Relaxed structures: RuNiGeSi

Superlattices of RuNiGeSi and PdNiGeSi were built with (100) interfaces. Each has n planes of Ru and then n of Pd, and n was varied. Indices refer to the conventional cell of the ordered crystal (Pm). Each stands free: its atoms and lattice relaxed, so the two kinds of layer share one in-plane lattice. The two pure crystals are given unstrained, in the same structure.

PdRuNi2Ge2Si2 (Pm), 1 + 1 superlattice, relaxed in PBE:
{"group": "Pm", "cell": {"a": 5.65, "b": 3.172, "c": 6.244, "beta": 90.3}, "sites": [["Ge", "1a", 0.8103, 0, 0.5825], ["Ge", "1b", 0.1787, 0.5, 0.4475], ["Ni", "1b", 0.0124, 0.5, 0.8084], ["Ni", "1b", 0.4946, 0.5, 0.7132], ["Pd", "1a", 0.5002, 0, 0.2988], ["Ru", "1a", 0.9969, 0, 0.1771], ["Si", "1a", 0.3096, 0, 0.9253], ["Si", "1b", 0.6972, 0.5, 0.0473]]}

PdRuNi2Ge2Si2 (Pm), 2 + 2 superlattice, relaxed in PBE:
{"group": "Pm", "cell": {"a": 6.223, "b": 3.169, "c": 11.33, "beta": 90.0}, "sites": [["Ge", "1a", 0.4141, 0, 0.3998], ["Ge", "1a", 0.421, 0, 0.9101], ["Ge", "1b", 0.5447, 0.5, 0.5919], ["Ge", "1b", 0.5612, 0.5, 0.094], ["Ni", "1b", 0.1887, 0.5, 0.501], ["Ni", "1b", 0.1922, 0.5, 0.0092], ["Ni", "1b", 0.2896, 0.5, 0.2443], ["Ni", "1b", 0.2908, 0.5, 0.7529], ["Pd", "1a", 0.6996, 0, 0.7487], ["Pd", "1a", 0.826, 0, 0.4994], ["Ru", "1a", 0.6986, 0, 0.2522], ["Ru", "1a", 0.8219, 0, 0.9954], ["Si", "1a", 0.0641, 0, 0.1579], ["Si", "1a", 0.0838, 0, 0.6571], ["Si", "1b", 0.9495, 0.5, 0.3372], ["Si", "1b", 0.9542, 0.5, 0.8488]]}
